Relaxed structures: C4H12Br6O4Ta2

Biaxial strain was applied to C4H12Br6O4Ta2 in the (001) plane. Positive strain is tensile. The atoms and the rest of the lattice relaxed, so that the only stress is the imposed one.

C4H12Br6O4Ta2 (P-1), relaxed in HSE06+D3 (VASP):
{"group": "P-1", "cell": {"a": 6.641, "b": 7.259, "c": 9.511, "alpha": 74.83, "beta": 81.68, "gamma": 77.92}, "sites": [["Br", "2i", 0.2612, 0.2388, 0.2156], ["Br", "2i", 0.2628, 0.0161, 0.6576], ["Br", "2i", 0.267, 0.3855, 0.8293], ["C", "2i", 0.2092, 0.7951, 0.0271], ["C", "2i", 0.2358, 0.6348, 0.418], ["H", "2i", 0.0911, 0.6305, 0.3783], ["H", "2i", 0.0914, 0.8221, 0.1151], ["H", "2i", 0.138, 0.8252, 0.9258], ["H", "2i", 0.2053, 0.6629, 0.527], ["H", "2i", 0.2893, 0.6449, 0.053], ["H", "2i", 0.3422, 0.4972, 0.4205], ["O", "2i", 0.3267, 0.7846, 0.3231], ["O", "2i", 0.3574, 0.9213, 0.0096], ["Ta", "2i", 0.4912, 0.9286, 0.1893]]}

C4H12Br6O4Ta2 (P-1), -1.5% biaxial strain in the (001) plane, relaxed in HSE06+D3 (VASP):
{"group": "P-1", "cell": {"a": 6.532, "b": 7.147, "c": 9.549, "alpha": 74.99, "beta": 82.16, "gamma": 78.1}, "sites": [["Br", "2i", 0.2553, 0.2442, 0.2122], ["Br", "2i", 0.2643, 0.0142, 0.6562], ["Br", "2i", 0.269, 0.3916, 0.8263], ["C", "2i", 0.2034, 0.7943, 0.0242], ["C", "2i", 0.2305, 0.6318, 0.4166], ["H", "2i", 0.0845, 0.8212, 0.1116], ["H", "2i", 0.0873, 0.6202, 0.375], ["H", "2i", 0.1305, 0.8254, 0.9232], ["H", "2i", 0.1938, 0.6654, 0.5232], ["H", "2i", 0.2843, 0.6418, 0.0497], ["H", "2i", 0.3429, 0.4941, 0.4237], ["O", "2i", 0.3201, 0.7843, 0.3211], ["O", "2i", 0.3545, 0.9217, 0.008], ["Ta", "2i", 0.4882, 0.9288, 0.1887]]}

C4H12Br6O4Ta2 (P-1), -1.5% biaxial strain in the (001) plane, relaxed in rVV10 (our DFT code):
{"group": "P-1", "cell": {"a": 6.337, "b": 7.139, "c": 9.339, "alpha": 76.3, "beta": 83.2, "gamma": 78.12}, "sites": [["Br", "2i", 0.246, 0.0099, 0.6456], ["Br", "2i", 0.2521, 0.2608, 0.2143], ["Br", "2i", 0.2745, 0.3993, 0.8207], ["C", "2i", 0.1912, 0.793, 0.0214], ["C", "2i", 0.2298, 0.6313, 0.42], ["H", "2i", 0.0762, 0.8118, 0.1162], ["H", "2i", 0.0804, 0.6181, 0.3775], ["H", "2i", 0.1065, 0.8285, 0.9203], ["H", "2i", 0.1973, 0.6537, 0.5334], ["H", "2i", 0.282, 0.6421, 0.0386], ["H", "2i", 0.3536, 0.4993, 0.4158], ["O", "2i", 0.3086, 0.7962, 0.3296], ["O", "2i", 0.3442, 0.9262, 0.0064], ["Ta", "2i", 0.4878, 0.9357, 0.1942]]}

C4H12Br6O4Ta2 (P-1), -1.5% biaxial strain in the (001) plane, relaxed in r2SCAN+D3(BJ) (our DFT code):
{"group": "P-1", "cell": {"a": 6.358, "b": 7.148, "c": 9.35, "alpha": 76.09, "beta": 81.29, "gamma": 77.8}, "sites": [["Br", "2i", 0.2504, 0.2564, 0.2153], ["Br", "2i", 0.2556, 0.0084, 0.6541], ["Br", "2i", 0.2788, 0.3936, 0.824], ["C", "2i", 0.1947, 0.7947, 0.0278], ["C", "2i", 0.2236, 0.6367, 0.419], ["H", "2i", 0.0764, 0.8177, 0.1216], ["H", "2i", 0.0816, 0.6196, 0.3743], ["H", "2i", 0.1149, 0.8259, 0.9278], ["H", "2i", 0.1792, 0.6631, 0.5306], ["H", "2i", 0.2837, 0.6445, 0.0476], ["H", "2i", 0.3489, 0.5059, 0.4194], ["O", "2i", 0.3055, 0.7986, 0.3286], ["O", "2i", 0.3467, 0.9263, 0.0091], ["Ta", "2i", 0.4845, 0.9361, 0.1921]]}

C4H12Br6O4Ta2 (P-1), -3% biaxial strain in the (001) plane, relaxed in HSE06+D3 (VASP):
{"group": "P-1", "cell": {"a": 6.433, "b": 7.04, "c": 9.603, "alpha": 74.78, "beta": 83.22, "gamma": 78.12}, "sites": [["Br", "2i", 0.2545, 0.2472, 0.2091], ["Br", "2i", 0.2586, 0.0172, 0.6553], ["Br", "2i", 0.2672, 0.3997, 0.8242], ["C", "2i", 0.1996, 0.7927, 0.0212], ["C", "2i", 0.2337, 0.624, 0.4143], ["H", "2i", 0.082, 0.8165, 0.1089], ["H", "2i", 0.088, 0.6108, 0.373], ["H", "2i", 0.1219, 0.8275, 0.9209], ["H", "2i", 0.1987, 0.6577, 0.52], ["H", "2i", 0.2831, 0.6379, 0.0446], ["H", "2i", 0.3492, 0.4848, 0.4218], ["O", "2i", 0.3203, 0.7803, 0.3189], ["O", "2i", 0.3519, 0.9223, 0.0066], ["Ta", "2i", 0.4892, 0.9268, 0.1878]]}

C4H12Br6O4Ta2 (P-1), -3% biaxial strain in the (001) plane, relaxed in rVV10 (our DFT code):
{"group": "P-1", "cell": {"a": 6.24, "b": 7.031, "c": 9.425, "alpha": 76.19, "beta": 83.28, "gamma": 78.12}, "sites": [["Br", "2i", 0.2471, 0.0089, 0.6466], ["Br", "2i", 0.2487, 0.2665, 0.2107], ["Br", "2i", 0.2777, 0.4061, 0.8186], ["C", "2i", 0.1865, 0.7919, 0.0201], ["C", "2i", 0.2251, 0.6287, 0.4202], ["H", "2i", 0.0712, 0.8082, 0.115], ["H", "2i", 0.0755, 0.6105, 0.3781], ["H", "2i", 0.0988, 0.8294, 0.9205], ["H", "2i", 0.1895, 0.6552, 0.5314], ["H", "2i", 0.2796, 0.6391, 0.0354], ["H", "2i", 0.3534, 0.4956, 0.419], ["O", "2i", 0.3022, 0.7961, 0.3281], ["O", "2i", 0.341, 0.9274, 0.0058], ["Ta", "2i", 0.4852, 0.9355, 0.193]]}

C4H12Br6O4Ta2 (P-1), -3% biaxial strain in the (001) plane, relaxed in r2SCAN+D3(BJ) (our DFT code):
{"group": "P-1", "cell": {"a": 6.26, "b": 7.039, "c": 9.41, "alpha": 76.07, "beta": 81.51, "gamma": 77.8}, "sites": [["Br", "2i", 0.2473, 0.2622, 0.2123], ["Br", "2i", 0.2553, 0.0078, 0.6546], ["Br", "2i", 0.2815, 0.4003, 0.8222], ["C", "2i", 0.1903, 0.7933, 0.0258], ["C", "2i", 0.2194, 0.6346, 0.4198], ["H", "2i", 0.0745, 0.8105, 0.1218], ["H", "2i", 0.0762, 0.6138, 0.376], ["H", "2i", 0.104, 0.8296, 0.9281], ["H", "2i", 0.1736, 0.6646, 0.5297], ["H", "2i", 0.2825, 0.6416, 0.0402], ["H", "2i", 0.3482, 0.5024, 0.4222], ["O", "2i", 0.3001, 0.7985, 0.3276], ["O", "2i", 0.3433, 0.9274, 0.0084], ["Ta", "2i", 0.4822, 0.9359, 0.1912]]}

C4H12Br6O4Ta2 (P-1), -4.5% biaxial strain in the (001) plane, relaxed in HSE06+D3 (VASP):
{"group": "P-1", "cell": {"a": 6.334, "b": 6.932, "c": 9.697, "alpha": 74.62, "beta": 83.82, "gamma": 78.14}, "sites": [["Br", "2i", 0.252, 0.2537, 0.2041], ["Br", "2i", 0.2592, 0.0177, 0.6549], ["Br", "2i", 0.2688, 0.407, 0.8209], ["C", "2i", 0.1953, 0.7919, 0.0173], ["C", "2i", 0.2318, 0.62, 0.4129], ["H", "2i", 0.0812, 0.8072, 0.1075], ["H", "2i", 0.083, 0.6038, 0.374], ["H", "2i", 0.1098, 0.8346, 0.9195], ["H", "2i", 0.1992, 0.6558, 0.5169], ["H", "2i", 0.2821, 0.6357, 0.0338], ["H", "2i", 0.3507, 0.4795, 0.4209], ["O", "2i", 0.3147, 0.7796, 0.316], ["O", "2i", 0.3486, 0.9237, 0.0053], ["Ta", "2i", 0.4867, 0.9265, 0.1864]]}

C4H12Br6O4Ta2 (P-1), -4.5% biaxial strain in the (001) plane, relaxed in rVV10 (our DFT code):
{"group": "P-1", "cell": {"a": 6.144, "b": 6.922, "c": 9.514, "alpha": 76.23, "beta": 83.42, "gamma": 78.13}, "sites": [["Br", "2i", 0.2461, 0.272, 0.2083], ["Br", "2i", 0.2476, 0.0084, 0.6472], ["Br", "2i", 0.2802, 0.4125, 0.8175], ["C", "2i", 0.1817, 0.791, 0.0186], ["C", "2i", 0.2236, 0.6262, 0.4213], ["H", "2i", 0.0675, 0.8035, 0.1142], ["H", "2i", 0.0689, 0.606, 0.3839], ["H", "2i", 0.0895, 0.8319, 0.921], ["H", "2i", 0.1936, 0.6551, 0.5311], ["H", "2i", 0.2773, 0.6367, 0.0304], ["H", "2i", 0.3538, 0.4912, 0.4188], ["O", "2i", 0.297, 0.7958, 0.3265], ["O", "2i", 0.3377, 0.9289, 0.0052], ["Ta", "2i", 0.483, 0.9354, 0.1916]]}

C4H12Br6O4Ta2 (P-1), -4.5% biaxial strain in the (001) plane, relaxed in r2SCAN+D3(BJ) (our DFT code):
{"group": "P-1", "cell": {"a": 6.164, "b": 6.931, "c": 9.479, "alpha": 76.06, "beta": 81.94, "gamma": 77.81}, "sites": [["Br", "2i", 0.2456, 0.2674, 0.2094], ["Br", "2i", 0.2532, 0.0078, 0.6551], ["Br", "2i", 0.283, 0.4071, 0.8208], ["C", "2i", 0.1859, 0.7922, 0.0239], ["C", "2i", 0.2188, 0.6313, 0.4201], ["H", "2i", 0.072, 0.8048, 0.1209], ["H", "2i", 0.0726, 0.6077, 0.3785], ["H", "2i", 0.0941, 0.8323, 0.9282], ["H", "2i", 0.1748, 0.6636, 0.5285], ["H", "2i", 0.2807, 0.639, 0.0345], ["H", "2i", 0.3504, 0.4976, 0.4229], ["O", "2i", 0.2969, 0.7976, 0.3263], ["O", "2i", 0.34, 0.9287, 0.0076], ["Ta", "2i", 0.4812, 0.9354, 0.1901]]}

C4H12Br6O4Ta2 (P-1), -4.5% biaxial strain in the (001) plane, other dimensions held, relaxed in HSE06+D3 (VASP):
{"group": "P-1", "cell": {"a": 6.335, "b": 6.93, "c": 9.476, "alpha": 75.41, "beta": 81.89, "gamma": 78.11}, "sites": [["Br", "2i", 0.2497, 0.2552, 0.2134], ["Br", "2i", 0.2583, 0.0121, 0.6555], ["Br", "2i", 0.2729, 0.4041, 0.8247], ["C", "2i", 0.192, 0.7923, 0.0247], ["C", "2i", 0.2221, 0.6268, 0.4225], ["H", "2i", 0.0768, 0.8116, 0.1186], ["H", "2i", 0.0771, 0.6095, 0.3806], ["H", "2i", 0.1077, 0.8314, 0.9265], ["H", "2i", 0.1806, 0.6646, 0.5291], ["H", "2i", 0.2775, 0.6364, 0.0412], ["H", "2i", 0.3413, 0.4869, 0.4309], ["O", "2i", 0.311, 0.7844, 0.3252], ["O", "2i", 0.3475, 0.9236, 0.0081], ["Ta", "2i", 0.4857, 0.9292, 0.1899]]}

C4H12Br6O4Ta2 (P-1), -4.5% biaxial strain in the (001) plane, other dimensions held, relaxed in rVV10 (our DFT code):
{"group": "P-1", "cell": {"a": 6.144, "b": 6.922, "c": 9.262, "alpha": 76.97, "beta": 82.37, "gamma": 78.13}, "sites": [["Br", "2i", 0.2435, 0.0054, 0.6458], ["Br", "2i", 0.2455, 0.2719, 0.2165], ["Br", "2i", 0.2821, 0.4108, 0.8201], ["C", "2i", 0.179, 0.7917, 0.0239], ["C", "2i", 0.2163, 0.6298, 0.4277], ["H", "2i", 0.0625, 0.8106, 0.1218], ["H", "2i", 0.068, 0.6087, 0.3831], ["H", "2i", 0.0893, 0.8274, 0.9243], ["H", "2i", 0.1729, 0.6597, 0.5403], ["H", "2i", 0.273, 0.6371, 0.0385], ["H", "2i", 0.3481, 0.4954, 0.4281], ["O", "2i", 0.2966, 0.7982, 0.3351], ["O", "2i", 0.337, 0.9286, 0.0068], ["Ta", "2i", 0.484, 0.9366, 0.1956]]}

C4H12Br6O4Ta2 (P-1), -4.5% biaxial strain in the (001) plane, other dimensions held, relaxed in r2SCAN+D3(BJ) (our DFT code):
{"group": "P-1", "cell": {"a": 6.165, "b": 6.931, "c": 9.273, "alpha": 76.7, "beta": 81.42, "gamma": 77.82}, "sites": [["Br", "2i", 0.2451, 0.2673, 0.2158], ["Br", "2i", 0.2507, 0.0054, 0.6519], ["Br", "2i", 0.2829, 0.4054, 0.8221], ["C", "2i", 0.1843, 0.7927, 0.0267], ["C", "2i", 0.215, 0.6338, 0.425], ["H", "2i", 0.0674, 0.8116, 0.1244], ["H", "2i", 0.0699, 0.6122, 0.3805], ["H", "2i", 0.096, 0.8279, 0.9284], ["H", "2i", 0.1677, 0.6653, 0.5364], ["H", "2i", 0.2776, 0.6391, 0.041], ["H", "2i", 0.3457, 0.4997, 0.427], ["O", "2i", 0.297, 0.7992, 0.3323], ["O", "2i", 0.3399, 0.9284, 0.0083], ["Ta", "2i", 0.482, 0.9364, 0.1934]]}
